Relaxed structures: Sr3BiO6

A uniaxial stress strained Sr3BiO6 along [0001]. Positive strain is tensile. Indices refer to the conventional cell of the ordered crystal (R-3). The atoms and the rest of the lattice relaxed, so that the only stress is the imposed one.

Sr3BiO6 (R-3), relaxed in r2SCAN (VASP):
{"group": "R-3", "cell": {"a": 6.222, "c": 14.803}, "sites": [["Bi", "3b", 0, 0, 0.5], ["O", "18f", 0.041, 0.2897, 0.5845], ["Sr", "3a", 0, 0, 0], ["Sr", "6c", 0, 0, 0.2702]]}

Sr3BiO6 (R-3), relaxed in PBEsol (VASP):
{"group": "R-3", "cell": {"a": 6.191, "c": 14.799}, "sites": [["Bi", "3b", 0, 0, 0.5], ["O", "18f", 0.0391, 0.2897, 0.5854], ["Sr", "3a", 0, 0, 0], ["Sr", "6c", 0, 0, 0.2723]]}

Sr3BiO6 (R-3), relaxed in LDA (SIESTA):
{"group": "R-3", "cell": {"a": 6.159, "c": 14.681}, "sites": [["Bi", "3b", 0, 0, 0.5], ["O", "18f", 0.0389, 0.2922, 0.587], ["Sr", "3a", 0, 0, 0], ["Sr", "6c", 0, 0, 0.2722]]}

Sr3BiO6 (R-3), -1% uniaxial strain along [0001], relaxed in r2SCAN (VASP):
{"group": "R-3", "cell": {"a": 6.234, "c": 14.655}, "sites": [["Bi", "3b", 0, 0, 0.5], ["O", "18f", 0.0411, 0.2902, 0.5845], ["Sr", "3a", 0, 0, 0], ["Sr", "6c", 0, 0, 0.2689]]}

Sr3BiO6 (R-3), -1% uniaxial strain along [0001], relaxed in PBEsol (VASP):
{"group": "R-3", "cell": {"a": 6.203, "c": 14.652}, "sites": [["Bi", "3b", 0, 0, 0.5], ["O", "18f", 0.0392, 0.2902, 0.5855], ["Sr", "3a", 0, 0, 0], ["Sr", "6c", 0, 0, 0.2711]]}

Sr3BiO6 (R-3), -1% uniaxial strain along [0001], relaxed in LDA (SIESTA):
{"group": "R-3", "cell": {"a": 6.171, "c": 14.536}, "sites": [["Bi", "3b", 0, 0, 0.5], ["O", "18f", 0.0389, 0.2927, 0.587], ["Sr", "3a", 0, 0, 0], ["Sr", "6c", 0, 0, 0.2708]]}

Sr3BiO6 (R-3), -0.5% uniaxial strain along [0001], relaxed in r2SCAN (VASP):
{"group": "R-3", "cell": {"a": 6.228, "c": 14.729}, "sites": [["Bi", "3b", 0, 0, 0.5], ["O", "18f", 0.041, 0.2899, 0.5845], ["Sr", "3a", 0, 0, 0], ["Sr", "6c", 0, 0, 0.2695]]}

Sr3BiO6 (R-3), -0.5% uniaxial strain along [0001], relaxed in PBEsol (VASP):
{"group": "R-3", "cell": {"a": 6.197, "c": 14.726}, "sites": [["Bi", "3b", 0, 0, 0.5], ["O", "18f", 0.0392, 0.2899, 0.5854], ["Sr", "3a", 0, 0, 0], ["Sr", "6c", 0, 0, 0.2717]]}

Sr3BiO6 (R-3), -0.5% uniaxial strain along [0001], relaxed in LDA (SIESTA):
{"group": "R-3", "cell": {"a": 6.165, "c": 14.609}, "sites": [["Bi", "3b", 0, 0, 0.5], ["O", "18f", 0.0389, 0.2925, 0.587], ["Sr", "3a", 0, 0, 0], ["Sr", "6c", 0, 0, 0.2716]]}

Sr3BiO6 (R-3), +0.5% uniaxial strain along [0001], relaxed in r2SCAN (VASP):
{"group": "R-3", "cell": {"a": 6.216, "c": 14.877}, "sites": [["Bi", "3b", 0, 0, 0.5], ["O", "18f", 0.0409, 0.2895, 0.5845], ["Sr", "3a", 0, 0, 0], ["Sr", "6c", 0, 0, 0.2707]]}

Sr3BiO6 (R-3), +0.5% uniaxial strain along [0001], relaxed in PBEsol (VASP):
{"group": "R-3", "cell": {"a": 6.184, "c": 14.874}, "sites": [["Bi", "3b", 0, 0, 0.5], ["O", "18f", 0.0391, 0.2895, 0.5854], ["Sr", "3a", 0, 0, 0], ["Sr", "6c", 0, 0, 0.2729]]}

Sr3BiO6 (R-3), +0.5% uniaxial strain along [0001], relaxed in LDA (SIESTA):
{"group": "R-3", "cell": {"a": 6.153, "c": 14.756}, "sites": [["Bi", "3b", 0, 0, 0.5], ["O", "18f", 0.0389, 0.2919, 0.587], ["Sr", "3a", 0, 0, 0], ["Sr", "6c", 0, 0, 0.273]]}

Sr3BiO6 (R-3), +1% uniaxial strain along [0001], relaxed in r2SCAN (VASP):
{"group": "R-3", "cell": {"a": 6.209, "c": 14.951}, "sites": [["Bi", "3b", 0, 0, 0.5], ["O", "18f", 0.0409, 0.2893, 0.5844], ["Sr", "3a", 0, 0, 0], ["Sr", "6c", 0, 0, 0.2713]]}

Sr3BiO6 (R-3), +1% uniaxial strain along [0001], relaxed in PBEsol (VASP):
{"group": "R-3", "cell": {"a": 6.178, "c": 14.948}, "sites": [["Bi", "3b", 0, 0, 0.5], ["O", "18f", 0.0391, 0.2893, 0.5853], ["Sr", "3a", 0, 0, 0], ["Sr", "6c", 0, 0, 0.2735]]}

Sr3BiO6 (R-3), +1% uniaxial strain along [0001], relaxed in LDA (SIESTA):
{"group": "R-3", "cell": {"a": 6.147, "c": 14.829}, "sites": [["Bi", "3b", 0, 0, 0.5], ["O", "18f", 0.0389, 0.2917, 0.587], ["Sr", "3a", 0, 0, 0], ["Sr", "6c", 0, 0, 0.2737]]}

Sr3BiO6 (R-3), +1% uniaxial strain along [0001], other dimensions held, relaxed in r2SCAN (VASP):
{"group": "R-3", "cell": {"a": 6.222, "c": 14.951}, "sites": [["Bi", "3b", 0, 0, 0.5], ["O", "18f", 0.0406, 0.2889, 0.5845], ["Sr", "3a", 0, 0, 0], ["Sr", "6c", 0, 0, 0.2715]]}

Sr3BiO6 (R-3), +1% uniaxial strain along [0001], other dimensions held, relaxed in PBEsol (VASP):
{"group": "R-3", "cell": {"a": 6.191, "c": 14.948}, "sites": [["Bi", "3b", 0, 0, 0.5], ["O", "18f", 0.0388, 0.2889, 0.5854], ["Sr", "3a", 0, 0, 0], ["Sr", "6c", 0, 0, 0.2736]]}

Sr3BiO6 (R-3), +1% uniaxial strain along [0001], other dimensions held, relaxed in LDA (SIESTA):
{"group": "R-3", "cell": {"a": 6.159, "c": 14.829}, "sites": [["Bi", "3b", 0, 0, 0.5], ["O", "18f", 0.0386, 0.2913, 0.587], ["Sr", "3a", 0, 0, 0], ["Sr", "6c", 0, 0, 0.2738]]}
